Relaxed structures: TaW2

Films of TaW2 with (010) faces were cut to different thicknesses. Each has the bulk's composition, and bare surfaces. Indices refer to the conventional cell of the ordered crystal (Fmmm). On the cubic axes of the simpler crystal in which Ta and W aren't told apart, (010) is of the type {110}. The in-plane lattice was held at the bulk's, and all atoms relaxed.

The (010) surface of TaW2 (Fmmm), 4.6 Å film, relaxed in PBE (Quantum ESPRESSO):
6
Lattice="6.9982 0 0 -0.7375 3.127 0 0 0 15.2907" pbc="T T F"
Ta -0.369 1.563 6.479
W 2.198 0.518 6.645
W 4.063 2.609 6.645
W 4.431 1.045 8.645
W 1.829 2.082 8.645
Ta 0 0 8.812

The (010) surface of TaW2 (Fmmm), 6.9 Å film, relaxed in PBE (Quantum ESPRESSO):
9
Lattice="6.9982 0 0 -0.7375 3.127 0 0 0 17.5814" pbc="T T F"
Ta -0.369 1.563 6.448
W 2.251 0.531 6.599
W 4.01 2.596 6.599
Ta 0 0 8.791
W 4.413 1.041 8.791
W 1.848 2.086 8.791
W 2.251 0.531 10.982
W 4.01 2.596 10.982
Ta -0.369 1.563 11.134

The (010) surface of TaW2 (Fmmm), 9.2 Å film, relaxed in PBE (Quantum ESPRESSO):
12
Lattice="6.9982 0 0 -0.7375 3.127 0 0 0 19.8721" pbc="T T F"
Ta -0.369 1.563 6.448
W 2.255 0.532 6.602
W 4.006 2.595 6.602
Ta 0 0 8.763
W 4.402 1.038 8.789
W 1.859 2.089 8.789
W 2.227 0.525 11.083
Ta -0.369 1.563 11.109
W 4.033 2.602 11.083
W 4.374 1.032 13.27
W 1.886 2.095 13.27
Ta 0 0 13.424

The (010) surface of TaW2 (Fmmm), 11.5 Å film, relaxed in PBE (Quantum ESPRESSO):
15
Lattice="6.9982 0 0 -0.7375 3.127 0 0 0 22.1629" pbc="T T F"
Ta -0.369 1.563 6.446
W 2.259 0.533 6.599
W 4.001 2.594 6.599
Ta 0 0 8.761
W 4.401 1.038 8.791
W 1.86 2.089 8.791
W 2.239 0.528 11.081
Ta -0.369 1.563 11.081
W 4.021 2.599 11.081
Ta 0 0 13.402
W 4.401 1.038 13.371
W 1.86 2.089 13.371
W 2.259 0.533 15.564
W 4.001 2.594 15.564
Ta -0.369 1.563 15.717
